Crystal record: Cu3Bi (P63/mmc)

Cu3Bi was built from Cu3Sn (P63/mmc) by replacing Sn by Bi.

We optimised the atoms and lattice with plane-wave r2SCAN in VASP, keeping the symmetry. For comparison we relaxed it with PBEsol (VASP), the machine-learned potential PET-OMAD-S and SG4 (VASP).

Computing times, on virtual CPUs of a shared Intel Xeon server
Method | k-points | One run
r2SCAN (VASP) | 8×8×9 | not given
r2SCAN (GPAW) | 8×8×9 | 2.6 min on 8 CPUs
PBEsol (VASP) | 8×8×9 | not given
SG4 (VASP) | 8×8×9 | not given
SCAN (VASP) | 8×8×9 | not given
PET-OMAD-S | n/a | under 1 s on 1 CPU
One run is the wall time to compute the 8-atom cell from scratch, at fixed geometry with those k-points, plus any analysis of its bands, orbitals and charges, which differs between methods.

SG4 is a GGA for solids, built on the semiclassical atom's expansion to fourth order. The density of states is a broadened average over interpolated bands, and can be 20% or more from the value at the Fermi level itself.

The crystal is hexagonal (P63/mmc). Its primitive cell in fractional coordinates:
a, b, c = 5.963, 5.963, 4.156 Å; α, β, γ = 90°, 90°, 120°
Cu 0.8594 0.7188 0.25
Cu 0.1406 0.2812 0.75
Cu 0.1406 0.8594 0.75
Cu 0.8594 0.1406 0.25
Cu 0.2812 0.1406 0.25
Cu 0.7188 0.8594 0.75
Bi 0.3333 0.6667 0.25
Bi 0.6667 0.3333 0.75

Method | Formation energy (eV/atom) | Volume per atom (Å³) | Density of states at E_F (states/eV per atom) | Highest phonon at Γ (cm⁻¹)
r2SCAN | 0.188 | 16.00 | 0.29 | n/a
PBEsol | 0.151 | 15.64 | 0.30 | 218
PET-OMAD-S | 0.136 | 15.54 | n/a | 217
SG4 | 0.129 | 15.56 | 0.30 | n/a

It has no band gap in r2SCAN, and the states at the Fermi level are mainly Cu d and Bi p.

At 0 K, PBEsol finds no imaginary vibration at the zone centre, though PET-OMAD-S finds almost no stiffness against one strain. In r2SCAN it is unstable against its elements.